Nd3FeSn (Pm-3m)

Nd3FeSn was derived from La3FeSn (P4mm) by replacing La by Sc, then replacing Sc by Nd.

PBEsol: plane-wave DFT (VASP), gave the structure
PET-OMat-S: machine-learned potential, relaxed for itself

Computing times, on virtual CPUs of a shared Intel Xeon server
Method | k-points | One run
PBEsol (VASP) | 8×8×8 | not given
r2SCAN (VASP) | 8×8×8 | not given
MVS (VASP) | 8×8×8 | not given
PET-OMat-S | n/a | under 1 s on 1 CPU
PBEsol+DMFT (w2dynamics) | 12×12×12 | 4.5 min on 8 CPUs
One run is the wall time to compute the 5-atom cell from scratch, at fixed geometry with those k-points, plus any analysis of its bands, orbitals and charges, which differs between methods. DMFT's k-points and times are for primitive cells, which can have fewer atoms, and one run covers its bands and all the iterations of its loop.

A machine-learned potential finds that this structure, once disturbed, distorts and gains at least 29 meV per atom. PBEsol: Without U the 4f levels lie too near the Fermi level. The spins were started parallel, and another order may lie lower.

Property | Method and value
Formation energy (eV/atom) | PET-OMat-S gives −0.161
Volume per atom (Å³) | PET-OMat-S gives 28.28
Bulk modulus (GPa) | PET-OMat-S gives 44

The hybrid HSE06 in the program VASP has no result, as it failed a test of convergence. Dynamical mean-field theory (PBEsol+DMFT in w2dynamics; U = 6.6 eV and J = 0.82 eV on Fe d; no 4f states) describes the paramagnet at 600 K. Such results depend on U and J. The paramagnet is a Fermi liquid. It has a mass enhancement of 1.1 and no large unscreened d moment.

At 0 K, PET-OMat-S finds it unstable, with imaginary vibration at the zone centre (down to 83i cm⁻¹).

The crystal is cubic (Pm-3m). Its primitive cell in extended XYZ format, in Å:
5
Lattice="4.9942 0 0 0 4.9942 0 0 0 4.9942" pbc="T T T"
Fe 0 0 2.419
Sn 2.497 2.497 4.916
Nd 0 0 4.916
Nd 2.497 0 2.419
Nd 0 2.497 2.419